Relaxed structures: BeSe

A uniaxial stress strained BeSe along [100]. Positive strain is tensile. The atoms and the rest of the lattice relaxed, so that the only stress is the imposed one.

BeSe (P4/nmm), relaxed in HSE06+D3 (VASP):
{"group": "P4/nmm", "origin": 2, "cell": {"a": 3.602, "c": 5.754}, "sites": [["Be", "2a", 0.25, 0.75, 0], ["Se", "2c", 0.25, 0.25, 0.7677]]}

BeSe (P4/nmm), relaxed in rVV10 (VASP):
{"group": "P4/nmm", "origin": 2, "cell": {"a": 3.661, "c": 5.643}, "sites": [["Be", "2a", 0.25, 0.75, 0], ["Se", "2c", 0.25, 0.25, 0.759]]}

BeSe (P4/nmm), relaxed in LDA (GPAW):
{"group": "P4/nmm", "origin": 2, "cell": {"a": 3.578, "c": 5.496}, "sites": [["Be", "2a", 0.25, 0.75, 0], ["Se", "2c", 0.25, 0.25, 0.7562]]}

BeSe (P4/nmm), -1% uniaxial strain along [100], relaxed in HSE06+D3 (VASP):
{"group": "Pmmn", "origin": 2, "cell": {"a": 3.566, "b": 3.603, "c": 5.774}, "sites": [["Be", "2a", 0.25, 0.25, 0.0009], ["Se", "2b", 0.25, 0.75, 0.2324]]}

BeSe (P4/nmm), -1% uniaxial strain along [100], relaxed in rVV10 (VASP):
{"group": "Pmmn", "origin": 2, "cell": {"a": 3.624, "b": 3.662, "c": 5.666}, "sites": [["Be", "2a", 0.25, 0.25, 0.0007], ["Se", "2b", 0.25, 0.75, 0.241]]}

BeSe (P4/nmm), -1% uniaxial strain along [100], relaxed in r2SCAN+D3(BJ) (our DFT code):
{"group": "Pmmn", "origin": 2, "cell": {"a": 3.586, "b": 3.623, "c": 5.639}, "sites": [["Be", "2a", 0.25, 0.25, 0.0008], ["Se", "2b", 0.25, 0.75, 0.2375]]}

BeSe (P4/nmm), -1% uniaxial strain along [100], relaxed in LDA (GPAW):
{"group": "Pmmn", "origin": 2, "cell": {"a": 3.543, "b": 3.58, "c": 5.521}, "sites": [["Be", "2a", 0.25, 0.25, 0.001], ["Se", "2b", 0.25, 0.75, 0.2436]]}

BeSe (P4/nmm), -0.5% uniaxial strain along [100], relaxed in HSE06+D3 (VASP):
{"group": "Pmmn", "origin": 2, "cell": {"a": 3.584, "b": 3.602, "c": 5.763}, "sites": [["Be", "2a", 0.25, 0.25, 0.0004], ["Se", "2b", 0.25, 0.75, 0.2324]]}

BeSe (P4/nmm), -0.5% uniaxial strain along [100], relaxed in rVV10 (VASP):
{"group": "Pmmn", "origin": 2, "cell": {"a": 3.643, "b": 3.661, "c": 5.655}, "sites": [["Be", "2a", 0.25, 0.25, 0.0004], ["Se", "2b", 0.25, 0.75, 0.241]]}

BeSe (P4/nmm), -0.5% uniaxial strain along [100], relaxed in r2SCAN+D3(BJ) (our DFT code):
{"group": "Pmmn", "origin": 2, "cell": {"a": 3.604, "b": 3.622, "c": 5.63}, "sites": [["Be", "2a", 0.25, 0.25, 0.0004], ["Se", "2b", 0.25, 0.75, 0.2375]]}

BeSe (P4/nmm), -0.5% uniaxial strain along [100], relaxed in LDA (GPAW):
{"group": "Pmmn", "origin": 2, "cell": {"a": 3.56, "b": 3.579, "c": 5.51}, "sites": [["Be", "2a", 0.25, 0.25, 0.0005], ["Se", "2b", 0.25, 0.75, 0.2436]]}

BeSe (P4/nmm), +0.5% uniaxial strain along [100], relaxed in HSE06+D3 (VASP):
{"group": "Pmmn", "origin": 2, "cell": {"a": 3.601, "b": 3.62, "c": 5.741}, "sites": [["Be", "2a", 0.25, 0.25, 0.0004], ["Se", "2b", 0.25, 0.75, 0.2323]]}

BeSe (P4/nmm), +0.5% uniaxial strain along [100], relaxed in rVV10 (VASP):
{"group": "Pmmn", "origin": 2, "cell": {"a": 3.661, "b": 3.679, "c": 5.636}, "sites": [["Be", "2a", 0.25, 0.25, 0.0003], ["Se", "2b", 0.25, 0.75, 0.2408]]}

BeSe (P4/nmm), +0.5% uniaxial strain along [100], relaxed in r2SCAN+D3(BJ) (our DFT code):
{"group": "Pmmn", "origin": 2, "cell": {"a": 3.621, "b": 3.64, "c": 5.609}, "sites": [["Be", "2a", 0.25, 0.25, 0.0004], ["Se", "2b", 0.25, 0.75, 0.2373]]}

BeSe (P4/nmm), +0.5% uniaxial strain along [100], relaxed in LDA (GPAW):
{"group": "Pmmn", "origin": 2, "cell": {"a": 3.578, "b": 3.596, "c": 5.488}, "sites": [["Be", "2a", 0.25, 0.25, 0.0005], ["Se", "2b", 0.25, 0.75, 0.2436]]}

BeSe (P4/nmm), +1% uniaxial strain along [100], relaxed in HSE06+D3 (VASP):
{"group": "Pmmn", "origin": 2, "cell": {"a": 3.6, "b": 3.638, "c": 5.732}, "sites": [["Be", "2a", 0.25, 0.25, 0.0008], ["Se", "2b", 0.25, 0.75, 0.2322]]}

BeSe (P4/nmm), +1% uniaxial strain along [100], relaxed in rVV10 (VASP):
{"group": "Pmmn", "origin": 2, "cell": {"a": 3.66, "b": 3.697, "c": 5.62}, "sites": [["Be", "2a", 0.25, 0.25, 0.0007], ["Se", "2b", 0.25, 0.75, 0.241]]}

BeSe (P4/nmm), +1% uniaxial strain along [100], relaxed in r2SCAN+D3(BJ) (our DFT code):
{"group": "Pmmn", "origin": 2, "cell": {"a": 3.621, "b": 3.658, "c": 5.598}, "sites": [["Be", "2a", 0.25, 0.25, 0.0008], ["Se", "2b", 0.25, 0.75, 0.2373]]}

BeSe (P4/nmm), +1% uniaxial strain along [100], relaxed in LDA (GPAW):
{"group": "Pmmn", "origin": 2, "cell": {"a": 3.577, "b": 3.614, "c": 5.476}, "sites": [["Be", "2a", 0.25, 0.25, 0.0009], ["Se", "2b", 0.25, 0.75, 0.2436]]}

BeSe (P4/nmm), +1% uniaxial strain along [100], other dimensions held, relaxed in HSE06+D3 (VASP):
{"group": "Pmmn", "origin": 2, "cell": {"a": 3.602, "b": 3.638, "c": 5.754}, "sites": [["Be", "2a", 0.25, 0.25, 0.0008], ["Se", "2b", 0.25, 0.75, 0.2314]]}

BeSe (P4/nmm), +1% uniaxial strain along [100], other dimensions held, relaxed in rVV10 (VASP):
{"group": "Pmmn", "origin": 2, "cell": {"a": 3.661, "b": 3.697, "c": 5.643}, "sites": [["Be", "2a", 0.25, 0.25, 0.0007], ["Se", "2b", 0.25, 0.75, 0.2401]]}

BeSe (P4/nmm), +1% uniaxial strain along [100], other dimensions held, relaxed in r2SCAN+D3(BJ) (our DFT code):
{"group": "Pmmn", "origin": 2, "cell": {"a": 3.622, "b": 3.658, "c": 5.619}, "sites": [["Be", "2a", 0.25, 0.25, 0.0008], ["Se", "2b", 0.25, 0.75, 0.2365]]}

BeSe (P4/nmm), +1% uniaxial strain along [100], other dimensions held, relaxed in LDA (GPAW):
{"group": "Pmmn", "origin": 2, "cell": {"a": 3.578, "b": 3.614, "c": 5.499}, "sites": [["Be", "2a", 0.25, 0.25, 0.0009], ["Se", "2b", 0.25, 0.75, 0.2427]]}
